Relaxed structures: Co2AlSi2

The amount of Mo in Co2AlSi2 was varied, by putting it in place of one Co atom in cells of 45, 30 and 15 atoms. In each cell the atoms and the lattice relaxed.

Co2AlSi2 (P-3m1), relaxed in WC (Quantum ESPRESSO):
{"group": "P-3m1", "cell": {"a": 3.902, "c": 4.585}, "sites": [["Al", "1a", 0, 0, 0], ["Co", "2d", "1/3", "2/3", 0.1618], ["Si", "2d", "1/3", "2/3", 0.6524]]}

Mo substituting for Co in Co2AlSi2 (P-3m1), 5.56% Mo, relaxed in r2SCAN (our DFT code):
{"group": "R3m", "cell": {"a": 11.757, "c": 13.853}, "sites": [["Al", "9b", 0.2193, 0.4386, 0.4543], ["Al", "9b", 0.2217, 0.1108, 0.1125], ["Al", "9b", 0.2218, 0.4437, 0.1085], ["Co", "3a", 0, 0, 0.0576], ["Co", "3a", 0, 0, 0.3866], ["Co", "9b", 0.1098, 0.5549, 0.5007], ["Co", "9b", 0.1107, 0.2214, 0.4963], ["Co", "9b", 0.1109, 0.5555, 0.8315], ["Co", "18c", 0.0001, 0.3337, 0.3905], ["Mo", "3a", 0, 0, 0.717], ["Si", "3a", 0, 0, 0.2256], ["Si", "3a", 0, 0, 0.547], ["Si", "3a", 0, 0, 0.8968], ["Si", "9b", 0.0964, 0.5482, 0.3272], ["Si", "9b", 0.1094, 0.5547, 0.9943], ["Si", "9b", 0.1104, 0.5552, 0.6627], ["Si", "18c", 0.0007, 0.3308, 0.227]]}

Mo substituting for Co in Co2AlSi2 (P-3m1), 5.56% Mo, relaxed in PBEsol (our DFT code):
{"group": "R3m", "cell": {"a": 11.756, "c": 13.847}, "sites": [["Al", "9b", 0.2192, 0.4385, 0.4534], ["Al", "9b", 0.2219, 0.4437, 0.1087], ["Al", "9b", 0.2219, 0.1109, 0.1124], ["Co", "3a", 0, 0, 0.058], ["Co", "3a", 0, 0, 0.3873], ["Co", "9b", 0.1098, 0.5549, 0.5007], ["Co", "9b", 0.1108, 0.2215, 0.4959], ["Co", "9b", 0.1109, 0.5555, 0.8315], ["Co", "18c", 0.0005, 0.3334, 0.7238], ["Mo", "3a", 0, 0, 0.7189], ["Si", "3a", 0, 0, 0.2259], ["Si", "3a", 0, 0, 0.5488], ["Si", "3a", 0, 0, 0.8974], ["Si", "9b", 0.0988, 0.5494, 0.3269], ["Si", "9b", 0.1097, 0.5548, 0.9944], ["Si", "9b", 0.1103, 0.5552, 0.6628], ["Si", "18c", 0.0008, 0.3312, 0.2269]]}

Mo substituting for Co in Co2AlSi2 (P-3m1), 5.56% Mo, relaxed in HSE06 (our DFT code):
{"group": "R3m", "cell": {"a": 11.734, "c": 13.719}, "sites": [["Al", "9b", 0.2197, 0.4394, 0.7872], ["Al", "9b", 0.2206, 0.1103, 0.4472], ["Al", "9b", 0.2213, 0.4425, 0.4404], ["Co", "3a", 0, 0, 0.3899], ["Co", "3a", 0, 0, 0.717], ["Co", "9b", 0.1093, 0.2187, 0.8325], ["Co", "9b", 0.1109, 0.2218, 0.166], ["Co", "9b", 0.111, 0.2219, 0.498], ["Co", "18c", 0.0004, 0.3337, 0.3925], ["Mo", "3a", 0, 0, 0.0389], ["Si", "3a", 0, 0, 0.2265], ["Si", "3a", 0, 0, 0.5573], ["Si", "3a", 0, 0, 0.8714], ["Si", "9b", 0.0896, 0.5448, 0.6633], ["Si", "9b", 0.1085, 0.5542, 0.3282], ["Si", "9b", 0.1106, 0.2213, 0.329], ["Si", "18c", 0.0046, 0.3373, 0.2281]]}

Mo substituting for Co in Co2AlSi2 (P-3m1), 8.33% Mo, relaxed in r2SCAN (our DFT code):
{"group": "P31m", "cell": {"a": 6.804, "c": 9.283}, "sites": [["Al", "3c", 0, 0.6552, 0.0152], ["Al", "3c", 0, 0.668, 0.4962], ["Co", "1a", 0, 0, 0.4174], ["Co", "2b", "1/3", "2/3", 0.4178], ["Co", "2b", "1/3", "2/3", 0.9188], ["Co", "3c", 0, 0.3295, 0.0843], ["Co", "3c", 0, 0.3392, 0.5776], ["Mo", "1a", 0, 0, 0.9112], ["Si", "1a", 0, 0, 0.1786], ["Si", "1a", 0, 0, 0.6571], ["Si", "2b", "1/3", "2/3", 0.1757], ["Si", "2b", "1/3", "2/3", 0.6712], ["Si", "3c", 0, 0.3368, 0.3263], ["Si", "3c", 0, 0.3536, 0.8234]]}

Mo substituting for Co in Co2AlSi2 (P-3m1), 8.33% Mo, relaxed in PBEsol (our DFT code):
{"group": "P31m", "cell": {"a": 6.803, "c": 9.276}, "sites": [["Al", "3c", 0, 0.6551, 0.0138], ["Al", "3c", 0, 0.6681, 0.4965], ["Co", "1a", 0, 0, 0.4183], ["Co", "2b", "1/3", "2/3", 0.4178], ["Co", "2b", "1/3", "2/3", 0.919], ["Co", "3c", 0, 0.3293, 0.0842], ["Co", "3c", 0, 0.3395, 0.5773], ["Mo", "1a", 0, 0, 0.9128], ["Si", "1a", 0, 0, 0.1792], ["Si", "1a", 0, 0, 0.6587], ["Si", "2b", "1/3", "2/3", 0.1754], ["Si", "2b", "1/3", "2/3", 0.6713], ["Si", "3c", 0, 0.3368, 0.3264], ["Si", "3c", 0, 0.3509, 0.8232]]}

Mo substituting for Co in Co2AlSi2 (P-3m1), 8.33% Mo, relaxed in HSE06 (our DFT code):
{"group": "P31m", "cell": {"a": 6.778, "c": 9.229}, "sites": [["Al", "3c", 0, 0.3322, 0.5039], ["Al", "3c", 0, 0.3452, 0.9837], ["Co", "1a", 0, 0, 0.5819], ["Co", "2b", "1/3", "2/3", 0.0805], ["Co", "2b", "1/3", "2/3", 0.582], ["Co", "3c", 0, 0.6604, 0.423], ["Co", "3c", 0, 0.6712, 0.916], ["Mo", "1a", 0, 0, 0.09], ["Si", "1a", 0, 0, 0.3436], ["Si", "1a", 0, 0, 0.8215], ["Si", "2b", "1/3", "2/3", 0.329], ["Si", "2b", "1/3", "2/3", 0.8239], ["Si", "3c", 0, 0.6453, 0.1768], ["Si", "3c", 0, 0.663, 0.6739]]}

Mo substituting for Co in Co2AlSi2 (P-3m1), 16.7% Mo, relaxed in r2SCAN (our DFT code):
15
Lattice="3.9668 0 4.6917 -1.9834 3.4354 4.6917 -1.9834 -3.4354 4.6917" pbc="T T T"
Al 0.077 0.052 4.61
Mo -1.983 -1.145 5.504
Co 1.983 -1.145 5.454
Co 0 2.29 5.471
Si 0.088 -2.337 6.346
Si 1.899 1.092 6.346
Si -1.987 1.245 6.346
Si 1.983 -1.145 7.708
Si 0 2.29 7.763
Si -1.983 -1.145 7.881
Co 0.057 -2.303 8.626
Co 1.944 1.101 8.626
Co -2.002 1.201 8.626
Al -0.083 0.041 9.301
Al 1.99 3.343 9.301

Mo substituting for Co in Co2AlSi2 (P-3m1), 16.7% Mo, relaxed in PBEsol (our DFT code):
15
Lattice="3.9655 0 4.6835 -1.9827 3.4342 4.6835 -1.9827 -3.4342 4.6835" pbc="T T T"
Al 0.075 0.052 4.608
Co 1.983 -1.145 5.439
Mo -1.983 -1.145 5.487
Co 0 2.289 5.455
Si 0.077 -2.332 6.336
Si 1.908 1.099 6.336
Si -1.985 1.233 6.336
Si 1.983 -1.145 7.691
Si 0 2.289 7.747
Si -1.983 -1.145 7.859
Co 0.06 -2.302 8.614
Co 1.942 1.099 8.614
Co -2.002 1.203 8.614
Al -0.083 0.039 9.292
Al 1.99 3.343 9.292

Mo substituting for Co in Co2AlSi2 (P-3m1), 16.7% Mo, relaxed in WC (Quantum ESPRESSO):
15
Lattice="3.9738 0 4.6897 -1.9869 3.4414 4.6897 -1.9869 -3.4414 4.6897" pbc="T T T"
Al 0.075 0.051 4.615
Co 1.987 -1.147 5.448
Mo -1.987 -1.147 5.5
Co 0 2.294 5.463
Si 0.081 -2.34 6.341
Si 1.907 1.1 6.341
Si -1.988 1.24 6.341
Si 1.987 -1.147 7.703
Si 0 2.294 7.759
Si -1.987 -1.147 7.877
Co 0.06 -2.308 8.622
Co 1.945 1.102 8.622
Co -2.005 1.206 8.622
Al -0.082 0.039 9.304
Al 1.994 3.351 9.304

Mo substituting for Co in Co2AlSi2 (P-3m1), 16.7% Mo, relaxed in r2SCAN+SOC (our DFT code):
15
Lattice="3.9673 0 4.6914 -1.9836 3.4358 4.6914 -1.9836 -3.4358 4.6914" pbc="T T T"
Al 0.077 0.051 4.609
Mo -1.984 -1.145 5.504
Co 1.984 -1.145 5.453
Co 0 2.291 5.47
Si 0.088 -2.337 6.346
Si 1.899 1.092 6.346
Si -1.987 1.245 6.346
Si 1.984 -1.145 7.708
Si 0 2.291 7.762
Si -1.984 -1.145 7.881
Co 0.057 -2.303 8.625
Co 1.944 1.102 8.625
Co -2.002 1.201 8.625
Al -0.083 0.041 9.301
Al 1.99 3.344 9.301

Mo substituting for Co in Co2AlSi2 (P-3m1), 16.7% Mo, relaxed in HSE06 (our DFT code):
15
Lattice="3.954 0 4.6642 -1.977 3.4243 4.6642 -1.977 -3.4243 4.6642" pbc="T T T"
Al 0.089 0.057 4.584
Co 1.977 -1.141 5.416
Co 0 2.283 5.429
Mo -1.977 -1.141 5.463
Si 0.075 -2.324 6.314
Si 1.904 1.097 6.314
Si -1.979 1.227 6.314
Si 1.977 -1.141 7.658
Si 0 2.283 7.712
Si -1.977 -1.141 7.827
Co 0.067 -2.294 8.582
Co 1.934 1.089 8.582
Co -2.001 1.204 8.582
Al -0.093 0.049 9.249
Al 1.982 3.319 9.249
